Hexagonal Mg4Ir2GeSi from first principles

The starting structure is a calculated one from the Open Quantum Materials Database.

How was it computed?
The geometry is from r2SCAN (our DFT code, 500 eV cutoff) under symmetry constraints. Values from PBEsol (our DFT code) and the machine-learned potential PET-OMat-S follow a separate relaxation.

Computing times, on virtual CPUs of a shared Intel Xeon server
Method | k-points | One run
r2SCAN (our DFT code) | 11×11×5 | 2.4 min on 1 CPU
r2SCAN (VASP) | 11×11×5 | not given
PBEsol (our DFT code) | 11×11×5 | 1.7 min on 1 CPU
MS0 (VASP) | 11×11×5 | not given
r2SCAN+SOC (our DFT code) | 11×11×5 | 4.1 min on 1 CPU
HSE06 (our DFT code) | 10×10×5 | 1.9 min on 8 CPUs
PET-OMat-S | n/a | under 1 s on 1 CPU
One run is the wall time to compute the 8-atom cell from scratch, at fixed geometry with those k-points, plus any analysis of its bands, orbitals and charges, which differs between methods.

The density of states is a broadened average over interpolated bands, and can be 20% or more from the value at the Fermi level itself.

Where are the atoms?
data_Mg4Ir2GeSi
_symmetry_space_group_name_H-M 'P-6m2'
_symmetry_Int_Tables_number 187
_cell_length_a 4.219
_cell_length_b 4.219
_cell_length_c 8.79
_cell_angle_alpha 90
_cell_angle_beta 90
_cell_angle_gamma 120
loop_
_atom_site_label
_atom_site_fract_x
_atom_site_fract_y
_atom_site_fract_z
Mg1 0.6667 0.3333 0.3348
Mg2 0 0 0.1687
Si1 0.3333 0.6667 0.5
Ge1 0.3333 0.6667 0
Ir1 0.6667 0.3333 0
Ir2 0 0 0.5

What does the calculation predict?
Property | r2SCAN | PBEsol | PET-OMat-S
Formation energy (eV/atom) | −0.576 | −0.527 | −0.522
Volume per atom (Å³) | 16.94 | 16.82 | 17.30
Bulk modulus (GPa) | n/a | 114 | 103
Density of states at E_F (states/eV per atom) | 0.24 | 0.25 | n/a
Shear modulus (GPa) | n/a | 68 | 63
Debye temperature from elasticity (K) | n/a | 396 | 382
Highest phonon at Γ (cm⁻¹) | n/a | 344 | 331

It has no band gap in r2SCAN. It has none in HSE06 either.

What is known of its stability?
At 0 K, PBEsol finds no imaginary vibration at the zone centre.